Monoclinic YInGa2Al2N6 from first principles

YInGa2Al2N6 was built from InGaAlN3 (Imm2; itself made from InN by substitution) by replacing 50% of the In by Y in an ordered pattern.

VASP relaxed the cell in PBEsol, with PBE PAW potentials (N, Al, Ga_d, Y_sv, In_d), a 520 eV cutoff, Gaussian smearing of 0.02 eV. That geometry also served for the hybrid HSE06@PBE (GPAW). A copy was also relaxed with the machine-learned potential SevenNet-l3i5+D3(BJ).

Computing times, on virtual CPUs of a shared Intel Xeon server
Method | k-points | One run
PBEsol (VASP) | 5×5×5 | not given
LAK (VASP) | 5×5×5 | not given
HSE06@PBE (GPAW) | 3×3×3 | 3 min on 4 CPUs
SevenNet-l3i5+D3(BJ) | n/a | under 1 s on 1 CPU
One run is the wall time to compute the 12-atom cell from scratch, at fixed geometry with those k-points, plus any analysis of its bands, orbitals and charges, which differs between methods.

data_YInGa2Al2N6
_symmetry_space_group_name_H-M 'C2'
_symmetry_Int_Tables_number 5
_cell_length_a 4.621
_cell_length_b 14.181
_cell_length_c 4.621
_cell_angle_alpha 90
_cell_angle_beta 90.01
_cell_angle_gamma 90
loop_
_atom_site_label
_atom_site_fract_x
_atom_site_fract_y
_atom_site_fract_z
N1 0.2545 0.7341 0.2442
N2 0.2468 0.4368 0.2459
N3 0.2497 0.0793 0.2537
Al1 0 0.0085 0
Al2 0 0.5076 0.5
Ga1 0 0.6562 0
Ga2 0 0.1574 0.5
Y1 0 0.8344 0.5
In1 0 0.3356 0

At 0 K, PBEsol finds no imaginary vibration at the zone centre. Its PBEsol energy of mixing from InGaAlN3 and YGaAlN3 in the Imm2 structure is −13 meV/atom.

Property | PBEsol | HSE06@PBE | SevenNet-l3i5+D3(BJ)
Band gap (eV) | 1.44 | 2.65 | n/a
Formation energy (eV/atom) | −0.882 | n/a | −0.882
Volume per atom (Å³) | 12.62 | n/a | 12.81
Mean static permittivity | 11.1 | n/a | n/a
Bulk modulus (GPa) | 165 | n/a | 161

In PBEsol the gap is indirect; the valence edge is mainly N p.